Relaxed structures: Pb2SnS2Se

One point defect at a time was put into Pb2SnS2Se: Pb vacancy (next to 3 S and 3 Se); S-on-Pb antisite (next to 3 S and 3 Se); Pb interstitial. The perfect cell has 24 atoms. Its lattice was held, and the atoms relaxed.

Pb2SnS2Se (P3m1), relaxed in PBE (VASP):
{"group": "P3m1", "cell": {"a": 4.261, "c": 10.442}, "sites": [["Pb", "1a", 0, 0, 0.0126], ["Pb", "1c", "2/3", "1/3", 0.3432], ["S", "1a", 0, 0, 0.4953], ["S", "1b", "1/3", "2/3", 0.1639], ["Se", "1c", "2/3", "1/3", 0.8206], ["Sn", "1b", "1/3", "2/3", 0.6644]]}

A neutral Pb vacancy (next to 3 S and 3 Se) in Pb2SnS2Se (P3m1), 24-atom cell, relaxed in PBE (VASP):
{"group": "P3m1", "cell": {"a": 8.521, "c": 10.442}, "sites": [["Pb", "1c", "2/3", "1/3", 0.675], ["Pb", "3d", 0.1665, 0.333, 0.6673], ["Pb", "3d", 0.5023, 0.0046, 0.9919], ["S", "1a", 0, 0, 0.4937], ["S", "1b", "1/3", "2/3", 0.8288], ["S", "3d", 0.0394, 0.5197, 0.486], ["S", "3d", 0.3537, 0.1768, 0.8222], ["Se", "1c", "2/3", "1/3", 0.1713], ["Se", "3d", 0.1789, 0.3578, 0.1904], ["Sn", "1b", "1/3", "2/3", 0.3443], ["Sn", "3d", 0.328, 0.164, 0.34]]}

A neutral S-on-Pb antisite (next to 3 S and 3 Se) in Pb2SnS2Se (P3m1), 24-atom cell, relaxed in PBE (VASP):
24
Lattice="8.5212 0 0 -4.2606 7.3795 0 0 0 10.4423" pbc="T T T"
S 0.561 0.337 0.652
Se 0.019 2.238 1.812
Se 4.169 2.42 1.849
Se 1.987 6.08 1.771
Se -2.324 6.297 1.812
Sn 0.111 4.997 3.525
Sn 6.385 1.246 3.624
Sn 4.26 4.926 3.624
Sn 2.261 1.318 3.698
S 6.299 3.65 5.024
S 1.909 3.77 5.089
S -0.053 7.167 5.089
S 4.121 7.312 5.257
Pb 0.012 2.443 6.965
Pb 4.285 2.487 6.969
Pb -2.151 6.188 6.965
Pb 2.201 6.203 7.051
S 2.161 1.261 8.336
S 6.245 1.274 8.636
S 4.215 4.791 8.636
S -0.117 4.865 8.697
Pb 6.332 3.669 10.24
Pb 4.271 0.027 10.395
Pb 2.147 3.705 10.395

A neutral Pb interstitial in Pb2SnS2Se (P3m1), 24-atom cell, relaxed in PBE (VASP):
25
Lattice="8.5212 0 0 -4.2606 7.3795 0 0 0 10.4423" pbc="T T T"
Se 4.394 2.407 1.354
Se -0.202 2.611 1.405
Se -2.274 6.226 1.829
Se 2.141 6.189 1.754
Sn 6.574 1.217 3.212
Sn 0.96 0.882 3.384
Sn -0.053 4.93 3.689
Sn 4.404 4.958 3.724
Pb 3.572 1.945 4.063
S -2.066 3.756 5.175
S 1.85 3.869 5.313
S -0.059 7.005 5.335
S 4.39 6.935 5.516
Pb 0.02 2.449 6.963
Pb 2.059 6.148 7.033
Pb -2.034 6.042 7.08
Pb 4.261 2.525 7.176
S 2.136 1.262 8.623
S 0.125 4.707 8.606
S 4.115 4.891 8.611
S 6.279 1.308 8.691
Pb -2.184 3.85 10.205
Pb 8.432 0.04 10.307
Pb 2.151 3.694 10.33
Pb 0.008 7.318 10.375
